Computed properties of Al3PAs2 (Pmm2)

Al3PAs2 was modelled from Ga3PAs2 (Pmm2; itself made from GaAs by substitution) by replacing Ga by Al.

How was it computed?
We optimised the atoms and lattice with plane-wave r2SCAN in our DFT code, keeping the symmetry. We then ran the hybrid HSE06 (our DFT code) on the result.

Computing times, on virtual CPUs of a shared AMD EPYC server
Method | k-points | One run
r2SCAN (our DFT code) | 7×2×5 | 68 s on 1 CPU
r2SCAN+D3(BJ) (VASP) | 7×2×5 | not given
SCAN0 (VASP) | 4×1×3 | not given
HSE06 (our DFT code) | 4×1×3 | 53 s on 1 CPU
One run is the wall time to compute the 12-atom cell from scratch, at fixed geometry with those k-points, plus any analysis of its bands, orbitals and charges, which differs between methods.

The formation energy's elemental references include orthorhombic P. For the thermal conductivity, force constants were fitted to randomly displaced supercells, with k-meshes of their own, for the phonons' Boltzmann equation with three-phonon, four-phonon and isotope scattering. The crystal is perfect, ordered and at its 0 K volume, and conduction and scattering by electrons are left out. With r2SCAN or PBEsol, half of about 90 measured crystals came within a fifth and nine in ten within a factor of 2, not counting the softest and most anharmonic, for which no value is given. A random alloy can conduct several times less than an ordered one, and tens of times less if its masses differ widely. A learned potential lacks long-range dipole forces, and is typically 10 to 25% from DFT.

What does the calculation predict?
Method | Band gap (eV) | Formation energy (eV/atom) | Volume per atom (Å³) | Mean lattice thermal conductivity at 300 K (W/(m K))
r2SCAN | 1.59 | −0.666 | 22.07 | 49.3
HSE06 | 1.90 | n/a | n/a | n/a

In r2SCAN the gap is indirect; the valence edge is mainly As p; the conduction edge is mainly Al p and As s. SCAN0 typically makes a semiconductor's gap 0.7 eV too wide. The hybrid SCAN0 in the program VASP disagrees on the band gap, giving 2.76 eV. N12 in the program VASP disagrees on the formation energy, giving −0.385 eV/atom.

What is known of its stability?
At 0 K, r2SCAN finds no imaginary vibration at the zone centre.

Where are the atoms?
The crystal is orthorhombic (Pmm2). Its primitive cell in fractional coordinates:
a, b, c = 3.967, 11.908, 5.606 Å; α, β, γ = 90°, 90°, 90°
P 0 0.3356 0.25
P 0 0.6644 0.25
Al 0 0.8281 0.0052
Al 0 0.1719 0.0052
Al 0.5 0.3345 0.4898
Al 0 0.5 0.006
Al 0.5 0.6655 0.4898
Al 0.5 0 0.5046
As 0.5 0.8304 0.7503
As 0 0 0.2497
As 0.5 0.1696 0.7503
As 0.5 0.5 0.7493